HfTaSi4C6 (Cm)

This crystal was modelled from ZrSi2C3 (Imm2; itself made from SiC by substitution) by replacing 50% of the Zr by Hf in an ordered pattern, then replacing Zr by Ta.

r2SCAN: meta-GGA DFT (VASP), gave the structure
HSE06: hybrid DFT (VASP), at the r2SCAN geometry
PBEsol: plane-wave DFT (VASP), relaxed for itself
MACE-MPA-0: machine-learned potential, relaxed for itself

Computing times, on virtual CPUs of a shared Intel Xeon server
Method | k-points | One run
r2SCAN (VASP) | 6×6×6 | not given
PBEsol (VASP) | 6×6×6 | not given
MS2 (GPAW) | 6×6×6 | 7.3 min on 8 CPUs
HSE06 (VASP) | 6×6×6 | not given
MACE-MPA-0 | n/a | under 1 s on 1 CPU
One run is the wall time to compute the 12-atom cell from scratch, at fixed geometry with those k-points, plus any analysis of its bands, orbitals and charges, which differs between methods. HSE06 (VASP) takes its exact exchange from every second k-point along each axis.

The formation energy's elemental references include diamond-cubic C. Optical values are for the mean permittivity over polarisations, from direct transitions, broadened by 0.1 eV or more, and lack excitons, local fields and phonons. They have a k-mesh of their own (8×8×8), which can leave them a few per cent off. Free electrons have Gaussian fillings of 0.2 eV here, and an assumed damping of 0.1 eV. In tests on transparent crystals, the index at 589 nm was typically 11% too high in PBEsol and 6% too high in r2SCAN. In tests on known metals, the reflectance of orange or red light was typically 5 points off, but up to 30 in coloured ones such as copper and gold. In tests on known crystals, the index and extinction at 193 nm were typically 0.1 off, and at times 0.6. HSE06 tends to make a metal's bands too wide and its moments too large, so a GGA is often nearer to measurement. The density of states is a broadened average over interpolated bands, and can be 20% or more from the value at the Fermi level itself.

The crystal is monoclinic, Cm (No. 8), with a = 5.542 Å, b = 9.782 Å, c = 5.536 Å, β = 109.8°. Its sites are C 2a (0.033, 0, 0.986), 2a (0.514, 0, 0.468), 4b (0.487, 0.186, 0.010), 4b (0.493, 0.320, 0.509); Si 4b (0.126, 0.170, 0.878), 4b (0.124, 0.330, 0.371); Hf 2a (0.620, 0, 0.881); Ta 2a (0.121, 0, 0.379).

Property | Method and value
Formation energy (eV/atom) | r2SCAN gives −0.112, PBEsol gives 0.001, MACE-MPA-0 gives 0.000
Volume per atom (Å³) | r2SCAN gives 11.77, PBEsol gives 11.73, MACE-MPA-0 gives 11.97
Reflectance at 589 nm (%) | r2SCAN gives 23.6, PBEsol gives 29.8
Refractive index at 589 nm | r2SCAN gives 2.84, PBEsol gives 3.33
Extinction coefficient at 193 nm | r2SCAN gives 1.66, PBEsol gives 1.59
Bulk modulus (GPa) | MACE-MPA-0 gives 159
Density of states within 0.4 eV of E_F (states/eV per atom) | r2SCAN gives 0.26, HSE06 gives 0.22, PBEsol gives 0.27

It has no band gap in r2SCAN, and the states at the Fermi level are mainly Ta d and Hf d. It has none in HSE06 either.

At 0 K, MACE-MPA-0 finds no imaginary vibration at the zone centre.